Crystal record: Co2NiAs2O8 (P21/c)

The starting structure is that of Ni3P2O8 (P21/c), with the Ni on one of its sites replaced by Co, and P replaced by As.

Method
VASP relaxed the atoms and the lattice in PBE+U, with PBE PAW potentials (O, Co, Ni_pv, As), a 520 eV cutoff, Gaussian smearing of 0.05 eV, U = 3.32 eV on Co d, U = 6.2 eV on Ni d and 4×5×2 k-points along the computed cell's own vectors. r2SCAN was run once at that geometry, with no U, from the same starting spins. The spins are collinear and spin–orbit coupling is left out, so no moment has an orbital part. An atom's moment is the part within a sphere round it, so the atoms' moments needn't add up to the cell's. In a test, such moments on V to Ni lay typically 0.2 to 0.4 μB from measured ordered moments. In a test, a search of spin orders like the one below ended with antiparallel spins for three in four known antiferromagnets, and with parallel ones for seven in eight ferromagnets.

Computing times, on virtual CPUs of a shared Intel Xeon server
Method | k-points | Work | Runs | Total CPU time
PBE+U (VASP) | 4×5×2 | 1 cell of 26 atoms, relaxed | 6 | 6.3 h
r2SCAN (VASP) | 4×5×2 | 1 cell of 26 atoms, fixed geometry | 1 | 2.2 h
A total includes any relaxation, mostly from another method's geometry, and further runs for band edges, spin states, other properties or references, whose cells and meshes can differ.

The PBE+U formation energy is against the pure elements, each relaxed by the same method but with no U on Co or Ni. It includes the fitted corrections of Wang et al. (2021) that the Materials Project uses: −0.687 eV for each O, −1.638 eV for each Co and −2.541 eV for each Ni. In a test on known compounds, such values lay typically 0.05 eV per atom from measured enthalpies, and over 0.18 in one case of ten. It doesn't show whether the crystal is stable against other compounds.

Structure
The crystal is monoclinic (P21/c). Its 26-atom cell in fractional coordinates:
a, b, c = 6.054, 4.961, 10.585 Å; α, β, γ = 90°, 91.63°, 90°
O 0.4832 0.7457 0.1605
O 0.5168 0.2457 0.3395
O 0.5168 0.2543 0.8395
O 0.4832 0.7543 0.6605
O 0.0485 0.6984 0.1829
O 0.9515 0.1984 0.3171
O 0.9515 0.3016 0.8171
O 0.0485 0.8016 0.6829
O 0.263 0.8019 0.4426
O 0.737 0.3019 0.0574
O 0.2683 0.2787 0.5993
O 0.7317 0.7787 0.9007
O 0.7317 0.7213 0.4007
O 0.737 0.1981 0.5574
O 0.263 0.6981 0.9426
O 0.2683 0.2213 0.0993
Co 0.7615 0.5112 0.2288
Co 0.2385 0.0112 0.2712
Co 0.7615 0.9888 0.7288
Co 0.2385 0.4888 0.7712
Ni 0.5 0 0
Ni 0.5 0.5 0.5
As 0.2556 0.566 0.0935
As 0.7444 0.066 0.4065
As 0.7444 0.434 0.9065
As 0.2556 0.934 0.5935

Spin moments in μB, in the same order of atoms:
PBE+U: −0.02 0.02 −0.02 0.02 0.00 0.00 0.00 0.00 0.01 −0.01 0.05 −0.05 0.05 0.01 −0.01 −0.05 2.74 −2.74 −2.74 2.74 −1.79 1.79 0.00 0.00 0.00 0.00
r2SCAN: −0.04 0.04 −0.04 0.04 0.00 0.00 0.00 0.00 0.02 −0.02 0.07 −0.07 0.07 0.02 −0.02 −0.07 2.70 −2.70 −2.70 2.70 −1.68 1.68 0.00 0.00 0.00 0.00

Results
Net spin moment of the 26-atom cell: PBE+U gives 0.00 μB, r2SCAN gives 0.01 μB
Formation energy: PBE+U gives −1.561 eV/atom
Volume: PBE+U gives 12.22 Å³ per atom

In PBE+U the state given has antiparallel spins that cancel, and a gap at the computed k-points. Its spins started with sizes of 4 μB on Co and 3 μB on Ni. The crystal was first relaxed from a start with parallel spins, and two other patterns of signs were then tried at that geometry. The lower lay 13 meV per atom of Co or Ni below the first state, so it was relaxed in its turn and is the one given. The first had parallel spins, with a net moment of 16.00 μB for this cell. An order that wasn't tried may lie lower. The relaxation kept the symmetry of the atoms and their starting spins. Any distortions of under 0.02 Å were then averaged out.